Crystal record: Fe5Co3Pt2 (P4/mmm)

The starting structure is that of CoFe (Pm-3m), with 2/5 of the Co replaced by Pt in one ordered arrangement.

Structure relaxed by PBE in the program GPAW. Also run on that structure: r2SCAN (VASP) and rev-vdW-DF2 (VASP). Relaxed separately: the machine-learned potential MACE-MPA-0.

Computing times, on virtual CPUs of a shared server
Method | k-points | One run
PBE (GPAW) | 11×11×2 | 4.8 min on 8 CPUs
rev-vdW-DF2 (VASP) | 11×11×2 | not given
r2SCAN (VASP) | 11×11×2 | not given
MACE-MPA-0 | n/a | under 1 s on 1 CPU
One run is the wall time to compute the 10-atom cell from scratch, at fixed geometry with those k-points, plus any analysis of its bands, orbitals and charges, which differs between methods.

The density of states is a broadened average over interpolated bands, and can be 20% or more from the value at the Fermi level itself. The spins were started parallel, and another order may lie lower.

Tetragonal, P4/mmm (No. 123), with a = 2.786 Å, c = 16.231 Å
Fe 2g (0, 0, 0.0908), 2g (0, 0, 0.2735), 1b (0, 0, 1/2)
Co 1c (1/2, 1/2, 0), 2h (1/2, 1/2, 0.1794)
Pt 2h (1/2, 1/2, 0.3858)

Property | Method and value
Formation energy (eV/atom) | PBE gives −0.110, MACE-MPA-0 gives −0.095
Spin moment per atom (μB) | PBE gives 2.03, r2SCAN gives 2.16, rev-vdW-DF2 gives 2.01
Volume per atom (Å³) | PBE gives 12.60, MACE-MPA-0 gives 12.65
Bulk modulus (GPa) | MACE-MPA-0 gives 201
Density of states at E_F (states/eV per atom) | PBE gives 0.73, r2SCAN gives 0.48, rev-vdW-DF2 gives 0.82

It has no band gap in PBE, and the states at the Fermi level are mainly Fe d and Co d. The force field EAM has no result, as it relaxes the crystal to another structure.

At 0 K, MACE-MPA-0 finds no imaginary vibration in a supercell of 40 atoms.